Relaxed structures: ScInN2

Films of ScInN2 with (001) faces were cut to different thicknesses. Each has the bulk's composition, and bare surfaces. The in-plane lattice was held at the bulk's, and all atoms relaxed.

The (001) surface of ScInN2 (I41/amd), 4.5 Å film, relaxed in PBEsol (GPAW):
8
Lattice="4.5745 0 0 0 4.5745 0 0 0 15.3877" pbc="T T F"
N 4.491 0 6.504
Sc 2.204 0 6.626
In 4.491 2.287 6.576
N 2.204 2.287 6.672
N 2.204 0 8.716
In 4.491 0 8.812
Sc 2.204 2.287 8.762
N 4.491 2.287 8.884

The (001) surface of ScInN2 (I41/amd), 6.8 Å film, relaxed in PBEsol (GPAW):
12
Lattice="4.5745 0 0 0 4.5745 0 0 0 17.6574" pbc="T T F"
N 4.491 0 6.526
In 4.491 2.287 6.533
N 2.204 2.287 6.641
Sc 2.204 0 6.654
N 2.204 0 8.756
In 4.491 0 8.829
Sc 2.204 2.287 8.829
N 4.491 2.287 8.901
N 2.204 2.287 11.017
Sc 4.491 2.287 11.004
In 2.204 0 11.125
N 4.491 0 11.131

The (001) surface of ScInN2 (I41/amd), 9.1 Å film, relaxed in PBEsol (GPAW):
16
Lattice="4.5745 0 0 0 4.5745 0 0 0 19.9271" pbc="T T F"
N 4.491 0 6.518
In 4.491 2.287 6.541
Sc 2.204 0 6.648
N 2.204 2.287 6.649
N 2.204 0 8.762
In 4.491 0 8.806
Sc 2.204 2.287 8.838
N 4.491 2.287 8.886
N 2.204 2.287 11.041
In 2.204 0 11.121
Sc 4.491 2.287 11.089
N 4.491 0 11.165
Sc 4.491 0 13.279
N 4.491 2.287 13.278
N 2.204 0 13.409
In 2.204 2.287 13.386
